Relaxed structures: Ga2AsSb

In Ga2AsSb, a fraction x of the As atoms was replaced by P. Every composition used one cell of 8 atoms with 2 of these sites, and the atoms and the lattice relaxed.

Ga2AsSb (Pmc21), relaxed in PBE (our DFT code):
{"group": "Pmc2_1", "cell": {"a": 4.221, "b": 7.299, "c": 6.947}, "sites": [["As", "2a", 0, 0.3377, 0.1256], ["Ga", "2a", 0, 0.3472, 0.4871], ["Ga", "2b", 0.5, 0.1806, 0.0118], ["Sb", "2b", 0.5, 0.1703, 0.6257]]}

Ga2AsSb (Pmc21), relaxed in PW91 (GPAW):
{"group": "Pmc2_1", "cell": {"a": 4.223, "b": 7.301, "c": 6.951}, "sites": [["As", "2a", 0, 0.3373, 0.1256], ["Ga", "2a", 0, 0.3465, 0.4877], ["Ga", "2b", 0.5, 0.1797, 0.0112], ["Sb", "2b", 0.5, 0.1703, 0.6257]]}

Ga2AsSb (Pmc21), relaxed in r2SCAN (our DFT code):
{"group": "Pmc2_1", "cell": {"a": 4.163, "b": 7.197, "c": 6.856}, "sites": [["As", "2a", 0, 0.338, 0.1256], ["Ga", "2a", 0, 0.3469, 0.4869], ["Ga", "2b", 0.5, 0.1809, 0.0119], ["Sb", "2b", 0.5, 0.1702, 0.6258]]}

Ga4AsPSb2 (Pm), relaxed in PBE (our DFT code):
{"group": "Pm", "cell": {"a": 6.872, "b": 4.174, "c": 7.226, "beta": 90.03}, "sites": [["As", "1a", 0.373, 0, 0.3413], ["Ga", "1a", 0.0084, 0, 0.3549], ["Ga", "1a", 0.5245, 0, 0.6533], ["Ga", "1b", 0.4846, 0.5, 0.1807], ["Ga", "1b", 0.985, 0.5, 0.8114], ["P", "1a", 0.8757, 0, 0.6623], ["Sb", "1b", 0.3753, 0.5, 0.8273], ["Sb", "1b", 0.8733, 0.5, 0.1688]]}

Ga4AsPSb2 (Pm), relaxed in PW91 (GPAW):
{"group": "Pm", "cell": {"a": 6.881, "b": 4.18, "c": 7.233, "beta": 90.03}, "sites": [["As", "1a", 0.3731, 0, 0.3407], ["Ga", "1a", 0.008, 0, 0.3535], ["Ga", "1a", 0.523, 0, 0.6541], ["Ga", "1b", 0.4855, 0.5, 0.1798], ["Ga", "1b", 0.9859, 0.5, 0.8128], ["P", "1a", 0.8758, 0, 0.6628], ["Sb", "1b", 0.3751, 0.5, 0.8274], ["Sb", "1b", 0.8733, 0.5, 0.1688]]}

Ga2PSb (Pmc21), relaxed in PBE (our DFT code):
{"group": "Pmc2_1", "cell": {"a": 4.127, "b": 7.15, "c": 6.793}, "sites": [["Ga", "2a", 0, 0.3535, 0.4804], ["Ga", "2b", 0.5, 0.1894, 0.0185], ["P", "2a", 0, 0.3416, 0.1256], ["Sb", "2b", 0.5, 0.1705, 0.6258]]}

Ga2PSb (Pmc21), relaxed in PW91 (GPAW):
{"group": "Pmc2_1", "cell": {"a": 4.136, "b": 7.162, "c": 6.808}, "sites": [["Ga", "2a", 0, 0.3521, 0.4815], ["Ga", "2b", 0.5, 0.1879, 0.0173], ["P", "2a", 0, 0.3408, 0.1254], ["Sb", "2b", 0.5, 0.1704, 0.6259]]}
